Relaxed structures: NaZnAs

In NaZnAs, one Zn atom in 8 was replaced by Cu, Ga or Pb. All runs used one cell of 24 atoms, in which the atoms and the lattice relaxed.

Cu substituting for Zn in NaZnAs (P4/nmm), 1 in 8, relaxed in PBEsol:
{"group": "I-4m2", "cell": {"a": 8.16, "c": 14.165}, "sites": [["As", "8i", 0, 0.2458, 0.8902], ["As", "8i", 0, 0.2514, 0.3933], ["Cu", "2a", 0, 0, 0], ["Na", "8i", 0, 0.2502, 0.6753], ["Na", "8i", 0, 0.2506, 0.1758], ["Zn", "2b", 0, 0, 0.5], ["Zn", "4f", 0, 0.5, 0.5026], ["Zn", "8g", 0.2434, 0.2434, 0]]}

Cu substituting for Zn in NaZnAs (P4/nmm), 1 in 8, relaxed in r2SCAN:
{"group": "I-4m2", "cell": {"a": 8.21, "c": 14.161}, "sites": [["As", "8i", 0, 0.2469, 0.8902], ["As", "8i", 0, 0.2512, 0.3931], ["Cu", "2a", 0, 0, 0], ["Na", "8i", 0, 0.25, 0.6753], ["Na", "8i", 0, 0.2502, 0.1757], ["Zn", "2b", 0, 0, 0.5], ["Zn", "4f", 0, 0.5, 0.502], ["Zn", "8g", 0.2434, 0.2434, 0]]}

Ga substituting for Zn in NaZnAs (P4/nmm), 1 in 8, relaxed in PBEsol:
{"group": "I-4m2", "cell": {"a": 8.361, "c": 13.986}, "sites": [["As", "8i", 0, 0.2492, 0.3909], ["As", "8i", 0, 0.2521, 0.8939], ["Ga", "2a", 0, 0, 0], ["Na", "8i", 0, 0.249, 0.6755], ["Na", "8i", 0, 0.2514, 0.1746], ["Zn", "2b", 0, 0, 0.5], ["Zn", "4f", 0, 0.5, 0.0015], ["Zn", "8g", 0.2455, 0.2455, 0.5]]}

Ga substituting for Zn in NaZnAs (P4/nmm), 1 in 8, relaxed in r2SCAN:
{"group": "I-4m2", "cell": {"a": 8.421, "c": 13.93}, "sites": [["As", "8i", 0, 0.2492, 0.3909], ["As", "8i", 0, 0.2522, 0.8941], ["Ga", "2a", 0, 0, 0], ["Na", "8i", 0, 0.2492, 0.6755], ["Na", "8i", 0, 0.2513, 0.174], ["Zn", "2b", 0, 0, 0.5], ["Zn", "4f", 0, 0.5, 0.0008], ["Zn", "8g", 0.2455, 0.2455, 0.5]]}

Pb substituting for Zn in NaZnAs (P4/nmm), 1 in 8, spin-polarized, relaxed in PBEsol:
{"group": "I-4m2", "cell": {"a": 8.504, "c": 14.128}, "sites": [["As", "8i", 0, 0.2486, 0.3922], ["As", "8i", 0, 0.2764, 0.8881], ["Na", "8i", 0, 0.2459, 0.6766], ["Na", "8i", 0, 0.2532, 0.1765], ["Pb", "2a", 0, 0, 0], ["Zn", "2b", 0, 0, 0.5], ["Zn", "4f", 0, 0.5, 0.0042], ["Zn", "8g", 0.2435, 0.2435, 0.5]]}

Pb substituting for Zn in NaZnAs (P4/nmm), 1 in 8, spin-polarized, relaxed in r2SCAN:
{"group": "I-4m2", "cell": {"a": 8.567, "c": 14.106}, "sites": [["As", "8i", 0, 0.2489, 0.3925], ["As", "8i", 0, 0.2754, 0.8875], ["Na", "8i", 0, 0.2479, 0.6763], ["Na", "8i", 0, 0.2533, 0.1762], ["Pb", "2a", 0, 0, 0], ["Zn", "2b", 0, 0, 0.5], ["Zn", "4f", 0, 0.5, 0.002], ["Zn", "8g", 0.2436, 0.2436, 0.5]]}
